Crystal record: In3Sb3SeTe5S3 (Cm)

In3Sb3SeTe5S3 was modelled from In3Sb3SeTe8 (Cm; itself made from Sb2Te3 by substitution) by replacing 37.5% of the Te by S in an ordered pattern.

We optimised the atoms and lattice with plane-wave PBE+D3(BJ) in VASP, keeping the symmetry. For comparison we relaxed it with the machine-learned potential MACE-MPA-0+D3(BJ).

Computing times, on virtual CPUs of a shared server
Method | k-points | One run
PBE+D3(BJ) (VASP) | 6×6×3 | 3.3 min on 6 CPUs
MS2 (VASP) | 6×6×3 | 6.4 min on 8 CPUs
MACE-MPA-0+D3(BJ) | n/a | under 1 s on 1 CPU
One run is the wall time to compute the 15-atom cell from scratch, at fixed geometry with those k-points, plus any analysis of its bands, orbitals and charges, which differs between methods.

Spin-orbit coupling is left out of the properties listed below, though the crystal holds Te. The formation energy's elemental references include the S8 molecule.

Property | PBE+D3(BJ) | MACE-MPA-0+D3(BJ)
Band gap (eV) | 0.07 | n/a
Formation energy (eV/atom) | −0.290 | −0.310
Volume per atom (Å³) | 27.52 | 27.79
Bulk modulus (GPa) | n/a | 31

At 0 K, MACE-MPA-0+D3(BJ) finds no imaginary vibration in a supercell of 60 atoms. Its PBE+D3(BJ) energy of mixing from In3Sb3SeTe8 and In3Sb3SeS8 in the Cm structure is +22 meV/atom.

The crystal is monoclinic (Cm). Its primitive cell in POSCAR format:
In3Sb3SeTe5S3
1.0
-0.7872 4.0317 0
-9.8734 -4.0206 -0.0065
4.7959 0.9364 9.6095
Se In Sb Te S
1 3 3 5 3
Direct
0.1885 0.377 0.3407
0.5974 0.1949 0.1836
0.7224 0.4449 0.7818
0.2776 0.5552 0.2272
0.4052 0.8103 0.8168
0.9347 0.8694 0.1936
0.0664 0.1328 0.8081
0.4691 0.9382 0.6182
0.534 0.068 0.3739
0.6727 0.3453 0.0124
0.806 0.612 0.6303
0.3229 0.6459 0.9939
0.8613 0.7226 0.3414
0.0035 0.007 0.0127
0.1383 0.2766 0.6654